Relaxed structures: Ba4Pt2AuZn

Biaxial strain was applied to Ba4Pt2AuZn in the (11-20) plane. Positive strain is tensile. The atoms and the rest of the lattice relaxed, so that the only stress is the imposed one.

Ba4Pt2AuZn (P-6m2), relaxed in HSE06 (our DFT code):
{"group": "P-6m2", "cell": {"a": 4.704, "c": 16.657}, "sites": [["Au", "1e", "2/3", "1/3", 0], ["Ba", "2g", 0, 0, 0.1176], ["Ba", "2i", "2/3", "1/3", 0.38], ["Pt", "1c", "1/3", "2/3", 0], ["Pt", "1d", "1/3", "2/3", 0.5], ["Zn", "1b", 0, 0, 0.5]]}

Ba4Pt2AuZn (P-6m2), relaxed in WC (SIESTA):
{"group": "P-6m2", "cell": {"a": 4.574, "c": 15.74}, "sites": [["Au", "1e", "2/3", "1/3", 0], ["Ba", "2g", 0, 0, 0.1264], ["Ba", "2i", "2/3", "1/3", 0.3738], ["Pt", "1c", "1/3", "2/3", 0], ["Pt", "1d", "1/3", "2/3", 0.5], ["Zn", "1b", 0, 0, 0.5]]}

Ba4Pt2AuZn (P-6m2), +0.8% biaxial strain in the (11-20) plane, relaxed in r2SCAN (our DFT code):
{"group": "Amm2", "cell": {"a": 16.894, "b": 4.635, "c": 8.147}, "sites": [["Au", "2a", 0, 0, 0.0015], ["Ba", "4c", 0.1179, 0, 0.6684], ["Ba", "4c", 0.3805, 0, 0.9981], ["Pt", "2a", 0, 0, 0.3323], ["Pt", "2b", 0.5, 0, 0.3338], ["Zn", "2b", 0.5, 0, 0.6661]]}

Ba4Pt2AuZn (P-6m2), +0.8% biaxial strain in the (11-20) plane, relaxed in PBEsol (our DFT code):
{"group": "Amm2", "cell": {"a": 16.292, "b": 4.582, "c": 8.056}, "sites": [["Au", "2a", 0, 0, 0.0007], ["Ba", "4c", 0.1201, 0, 0.6677], ["Ba", "4c", 0.3789, 0, 0.9988], ["Pt", "2a", 0, 0, 0.3315], ["Pt", "2b", 0.5, 0, 0.3349], ["Zn", "2b", 0.5, 0, 0.6668]]}

Ba4Pt2AuZn (P-6m2), +0.8% biaxial strain in the (11-20) plane, relaxed in HSE06 (our DFT code):
{"group": "Amm2", "cell": {"a": 16.83, "b": 4.671, "c": 8.211}, "sites": [["Au", "2a", 0, 0, 0.0016], ["Ba", "4c", 0.1166, 0, 0.6687], ["Ba", "4c", 0.3809, 0, 0.9978], ["Pt", "2a", 0, 0, 0.3324], ["Pt", "2b", 0.5, 0, 0.3338], ["Zn", "2b", 0.5, 0, 0.6659]]}

Ba4Pt2AuZn (P-6m2), +0.8% biaxial strain in the (11-20) plane, relaxed in WC (SIESTA):
{"group": "Amm2", "cell": {"a": 15.866, "b": 4.541, "c": 7.987}, "sites": [["Au", "2a", 0, 0, 0.0021], ["Ba", "4c", 0.1256, 0, 0.6689], ["Ba", "4c", 0.3745, 0, 0.9974], ["Pt", "2a", 0, 0, 0.3329], ["Pt", "2b", 0.5, 0, 0.3337], ["Zn", "2b", 0.5, 0, 0.6654]]}

Ba4Pt2AuZn (P-6m2), +1.6% biaxial strain in the (11-20) plane, relaxed in r2SCAN (our DFT code):
{"group": "Amm2", "cell": {"a": 17.028, "b": 4.608, "c": 8.212}, "sites": [["Au", "2a", 0, 0, 0.0008], ["Ba", "4c", 0.1171, 0, 0.6681], ["Ba", "4c", 0.3815, 0, 0.9981], ["Pt", "2a", 0, 0, 0.3295], ["Pt", "2b", 0.5, 0, 0.3363], ["Zn", "2b", 0.5, 0, 0.6676]]}

Ba4Pt2AuZn (P-6m2), +1.6% biaxial strain in the (11-20) plane, relaxed in PBEsol (our DFT code):
{"group": "Amm2", "cell": {"a": 16.421, "b": 4.553, "c": 8.12}, "sites": [["Au", "2a", 0, 0, 0.9962], ["Ba", "4c", 0.1193, 0, 0.6641], ["Ba", "4c", 0.3798, 0, 0.0022], ["Pt", "2a", 0, 0, 0.3247], ["Pt", "2b", 0.5, 0, 0.3412], ["Zn", "2b", 0.5, 0, 0.6718]]}

Ba4Pt2AuZn (P-6m2), +1.6% biaxial strain in the (11-20) plane, relaxed in HSE06 (our DFT code):
{"group": "Amm2", "cell": {"a": 16.963, "b": 4.642, "c": 8.276}, "sites": [["Au", "2a", 0, 0, 0.0009], ["Ba", "4c", 0.1158, 0, 0.6686], ["Ba", "4c", 0.3817, 0, 0.9977], ["Pt", "2a", 0, 0, 0.3294], ["Pt", "2b", 0.5, 0, 0.3364], ["Zn", "2b", 0.5, 0, 0.6674]]}

Ba4Pt2AuZn (P-6m2), +1.6% biaxial strain in the (11-20) plane, relaxed in WC (SIESTA):
{"group": "Amm2", "cell": {"a": 15.992, "b": 4.507, "c": 8.05}, "sites": [["Au", "2a", 0, 0, 0.0063], ["Ba", "4c", 0.125, 0, 0.6733], ["Ba", "4c", 0.375, 0, 0.9929], ["Pt", "2a", 0, 0, 0.3347], ["Pt", "2b", 0.5, 0, 0.3316], ["Zn", "2b", 0.5, 0, 0.6618]]}

Ba4Pt2AuZn (P-6m2), +2.4% biaxial strain in the (11-20) plane, relaxed in r2SCAN (our DFT code):
{"group": "Amm2", "cell": {"a": 17.162, "b": 4.577, "c": 8.276}, "sites": [["Au", "2a", 0, 0, 0.0043], ["Ba", "4c", 0.1162, 0, 0.672], ["Ba", "4c", 0.3821, 0, 0.9941], ["Pt", "2a", 0, 0, 0.3305], ["Pt", "2b", 0.5, 0, 0.3348], ["Zn", "2b", 0.5, 0, 0.6649]]}

Ba4Pt2AuZn (P-6m2), +2.4% biaxial strain in the (11-20) plane, relaxed in PBEsol (our DFT code):
{"group": "Amm2", "cell": {"a": 16.55, "b": 4.52, "c": 8.184}, "sites": [["Au", "2a", 0, 0, 0.0029], ["Ba", "4c", 0.1185, 0, 0.6707], ["Ba", "4c", 0.3804, 0, 0.9952], ["Pt", "2a", 0, 0, 0.329], ["Pt", "2b", 0.5, 0, 0.3369], ["Zn", "2b", 0.5, 0, 0.6661]]}

Ba4Pt2AuZn (P-6m2), +2.4% biaxial strain in the (11-20) plane, relaxed in HSE06 (our DFT code):
{"group": "Amm2", "cell": {"a": 17.097, "b": 4.61, "c": 8.341}, "sites": [["Au", "2a", 0, 0, 0.0046], ["Ba", "4c", 0.1151, 0, 0.6726], ["Ba", "4c", 0.3823, 0, 0.9934], ["Pt", "2a", 0, 0, 0.3305], ["Pt", "2b", 0.5, 0, 0.3349], ["Zn", "2b", 0.5, 0, 0.6646]]}

Ba4Pt2AuZn (P-6m2), +2.4% biaxial strain in the (11-20) plane, relaxed in WC (SIESTA):
{"group": "Amm2", "cell": {"a": 16.118, "b": 4.473, "c": 8.113}, "sites": [["Au", "2a", 0, 0, 0.0108], ["Ba", "4c", 0.1245, 0, 0.6777], ["Ba", "4c", 0.3755, 0, 0.9882], ["Pt", "2a", 0, 0, 0.337], ["Pt", "2b", 0.5, 0, 0.329], ["Zn", "2b", 0.5, 0, 0.658]]}

Ba4Pt2AuZn (P-6m2), +2.4% biaxial strain in the (11-20) plane, other dimensions held, relaxed in r2SCAN (our DFT code):
{"group": "Amm2", "cell": {"a": 17.162, "b": 4.666, "c": 8.276}, "sites": [["Au", "2a", 0, 0, 0.0038], ["Ba", "4c", 0.1148, 0, 0.671], ["Ba", "4c", 0.3835, 0, 0.9954], ["Pt", "2a", 0, 0, 0.3331], ["Pt", "2b", 0.5, 0, 0.3325], ["Zn", "2b", 0.5, 0, 0.6644]]}

Ba4Pt2AuZn (P-6m2), +2.4% biaxial strain in the (11-20) plane, other dimensions held, relaxed in PBEsol (our DFT code):
{"group": "Amm2", "cell": {"a": 16.55, "b": 4.614, "c": 8.184}, "sites": [["Au", "2a", 0, 0, 0.0028], ["Ba", "4c", 0.117, 0, 0.67], ["Ba", "4c", 0.3819, 0, 0.9963], ["Pt", "2a", 0, 0, 0.3322], ["Pt", "2b", 0.5, 0, 0.3338], ["Zn", "2b", 0.5, 0, 0.6653]]}

Ba4Pt2AuZn (P-6m2), +2.4% biaxial strain in the (11-20) plane, other dimensions held, relaxed in HSE06 (our DFT code):
{"group": "Amm2", "cell": {"a": 17.097, "b": 4.703, "c": 8.341}, "sites": [["Au", "2a", 0, 0, 0.0038], ["Ba", "4c", 0.1139, 0, 0.6712], ["Ba", "4c", 0.3834, 0, 0.9952], ["Pt", "2a", 0, 0, 0.333], ["Pt", "2b", 0.5, 0, 0.3325], ["Zn", "2b", 0.5, 0, 0.6645]]}

Ba4Pt2AuZn (P-6m2), +2.4% biaxial strain in the (11-20) plane, other dimensions held, relaxed in WC (SIESTA):
{"group": "Amm2", "cell": {"a": 16.118, "b": 4.575, "c": 8.113}, "sites": [["Au", "2a", 0, 0, 0.0012], ["Ba", "4c", 0.1228, 0, 0.6684], ["Ba", "4c", 0.3771, 0, 0.998], ["Pt", "2a", 0, 0, 0.3307], ["Pt", "2b", 0.5, 0, 0.3353], ["Zn", "2b", 0.5, 0, 0.6666]]}
